Relaxed structures: CdGeP2

In CdGeP2, every Ge atom was replaced by Si or Pb. Each began in the structure of CdGeP2, and the atoms and the lattice relaxed within its symmetry.

CdGeP2 (I-42d), relaxed in PBEsol+D3 (GPAW):
{"group": "I-42d", "cell": {"a": 5.668, "c": 10.793}, "sites": [["Cd", "4a", 0, 0, 0], ["Ge", "4b", 0, 0, 0.5], ["P", "8d", 0.222, 0.75, 0.625]]}

CdGeP2 (I-42d), relaxed in BEEF-vdW (VASP):
{"group": "I-42d", "cell": {"a": 5.842, "c": 10.983}, "sites": [["Cd", "4a", 0, 0, 0], ["Ge", "4b", 0, 0, 0.5], ["P", "8d", 0.2159, 0.75, 0.625]]}

CdSiP2 (I-42d), relaxed in PBEsol+D3 (GPAW):
{"group": "I-42d", "cell": {"a": 5.604, "c": 10.45}, "sites": [["Cd", "4a", 0, 0, 0], ["P", "8d", 0.2087, 0.75, 0.625], ["Si", "4b", 0, 0, 0.5]]}

CdSiP2 (I-42d), relaxed in BEEF-vdW (VASP):
{"group": "I-42d", "cell": {"a": 5.758, "c": 10.537}, "sites": [["Cd", "4a", 0, 0, 0], ["P", "8d", 0.201, 0.75, 0.625], ["Si", "4b", 0, 0, 0.5]]}

CdPbP2 (I-42d), relaxed in BEEF-vdW (VASP):
{"group": "I-42d", "cell": {"a": 6.112, "c": 12.174}, "sites": [["Cd", "4a", 0, 0, 0], ["P", "8d", 0.2434, 0.75, 0.125], ["Pb", "4b", 0, 0, 0.5]]}

CdPbP2 (I-42d), relaxed in LDA (CP2K):
{"group": "I-42d", "cell": {"a": 5.901, "c": 11.713}, "sites": [["Cd", "4a", 0, 0, 0], ["P", "8d", 0.2452, 0.75, 0.125], ["Pb", "4b", 0, 0, 0.5]]}

CdPbP2 (I-42d), held on the lattice of CdGeP2, relaxed in r2SCAN (our DFT code):
{"group": "I-42d", "cell": {"a": 5.76, "c": 10.831}, "sites": [["Cd", "4a", 0, 0, 0], ["P", "8d", 0.2411, 0.75, 0.125], ["Pb", "4b", 0, 0, 0.5]]}

CdPbP2 (I-42d), held on the lattice of CdGeP2, relaxed in PBEsol (our DFT code):
{"group": "I-42d", "cell": {"a": 5.713, "c": 10.843}, "sites": [["Cd", "4a", 0, 0, 0], ["P", "8d", 0.2384, 0.75, 0.125], ["Pb", "4b", 0, 0, 0.5]]}

CdPbP2 (I-42d), held on the lattice of CdGeP2, relaxed in PBEsol+D3 (GPAW):
{"group": "I-42d", "cell": {"a": 5.668, "c": 10.793}, "sites": [["Cd", "4a", 0, 0, 0], ["P", "8d", 0.2385, 0.75, 0.125], ["Pb", "4b", 0, 0, 0.5]]}

CdPbP2 (I-42d), held on the lattice of CdGeP2, relaxed in BEEF-vdW (VASP):
{"group": "I-42d", "cell": {"a": 5.842, "c": 10.983}, "sites": [["Cd", "4a", 0, 0, 0], ["P", "8d", 0.2417, 0.75, 0.125], ["Pb", "4b", 0, 0, 0.5]]}

CdPbP2 (I-42d), held on the lattice of CdGeP2, relaxed in LDA (CP2K):
{"group": "I-42d", "cell": {"a": 5.667, "c": 10.749}, "sites": [["Cd", "4a", 0, 0, 0], ["P", "8d", 0.2439, 0.75, 0.125], ["Pb", "4b", 0, 0, 0.5]]}
